Monoclinic Er2V3Cu9P7 from first principles

The starting structure is that of Gd2Cu9Mn3P7 (P-6), with Gd replaced by Er, and Mn replaced by V.

VASP relaxed the atoms and the lattice in PBE, with PBE PAW potentials (P, V_pv, Cu, Er_3), a 520 eV cutoff, Gaussian smearing of 0.1 eV and 3×3×7 k-points along the computed cell's own vectors. The spins are collinear and spin–orbit coupling is left out, so no moment has an orbital part. An atom's moment is the part within a sphere round it, so the atoms' moments needn't add up to the cell's. In a test, such moments on V to Ni lay typically 0.2 to 0.4 μB from measured ordered moments. In a test, a search of spin orders like the one below ended with antiparallel spins for three in four known antiferromagnets, and with parallel ones for seven in eight ferromagnets.

Computing times, on virtual CPUs of a shared server
Method | k-points | Work | Runs | Total CPU time
PBE (VASP) | 3×3×7 | 1 cell of 21 atoms, relaxed | 5 | 3.9 h
A total includes any relaxation, mostly from another method's geometry, and further runs for band edges, spin states, other properties or references, whose cells and meshes can differ.

The relaxed crystal lies within 0.1 Å of the higher symmetry P-6. In a test of crystals so near a higher symmetry, about one in twenty had stopped over 1 meV per atom short of its minimum. The 4f electrons of Er are frozen in the core, as in Er³⁺, so no computed moment includes theirs. By Hund's rules the free ion has 9 μB, from spin and orbit together, and a crystal's field can lower that. The PBE formation energy is against the pure elements, each relaxed by the same method, and has no fitted corrections. In a test on known compounds, such values lay typically 0.05 eV per atom from measured enthalpies, and over 0.18 in one case of ten. It doesn't show whether the crystal is stable against other compounds.

Net spin moment of the 21-atom cell, without the 4f electrons of Er: PBE gives 1.23 μB
Formation energy: PBE gives −0.494 eV/atom
Volume: PBE gives 13.74 Å³ per atom

In PBE the state given has antiparallel spins that don't cancel, and no gap or one of under 0.1 eV. Its spins started with sizes of 2.5 μB on V. The crystal was first relaxed from a start with parallel spins, and one other pattern of signs was then tried at that geometry. That lay 11 meV per atom of V below the first state, so it was relaxed in its turn and is the one given. The first had parallel spins, with a net moment of 2.83 μB for this cell. An order that wasn't tried may lie lower. The relaxation kept the symmetry of the atoms and their starting spins. Any distortions of under 0.02 Å were then averaged out. The crystal started in the space group P-6 and ended in Pm. That change may belong to this one state at 0 K, and need not be seen in a sample.

The crystal is monoclinic, Pm (No. 6), with a = 9.487 Å, b = 3.696 Å, c = 9.493 Å, β = 119.9°. These and the sites are of the conventional cell, and the computed one has 21 atoms.

Element | Site | Position | Spin moment in PBE, without the 4f electrons of Er (μB)
P | 1a | 0.3903, 0, 0.9245 | −0.02
P | 1a | 0.0759, 0, 0.4657 | −0.02
P | 1a | 0.5337, 0, 0.6094 | 0.02
P | 1b | 0.2520, 1/2, 0.2085 | 0.02
P | 1b | 0.7913, 1/2, 0.0429 | −0.01
P | 1b | 0.9570, 1/2, 0.7476 | −0.02
P | 1a | 0.6676, 0, 0.3338 | −0.02
V | 1b | 0.5786, 1/2, 0.1144 | 1.11
V | 1b | 0.8822, 1/2, 0.4627 | 1.20
V | 1b | 0.5360, 1/2, 0.4221 | −1.28
Cu | 1a | 0.6180, 0, 0.8951 | 0.01
Cu | 1a | 0.1047, 0, 0.7218 | 0.01
Cu | 1a | 0.2774, 0, 0.3820 | −0.01
Cu | 1a | 0.3857, 0, 0.1700 | 0.01
Cu | 1a | 0.8308, 0, 0.2153 | 0.03
Cu | 1a | 0.7843, 0, 0.6157 | −0.01
Cu | 1b | 0.2360, 1/2, 0.9474 | 0.00
Cu | 1b | 0.0529, 1/2, 0.2894 | 0.01
Cu | 1b | 0.7117, 1/2, 0.7645 | 0.00
Er | 1a | 0.0004, 0, 0.0003 | 0.04
Er | 1b | 0.3335, 1/2, 0.6670 | 0.00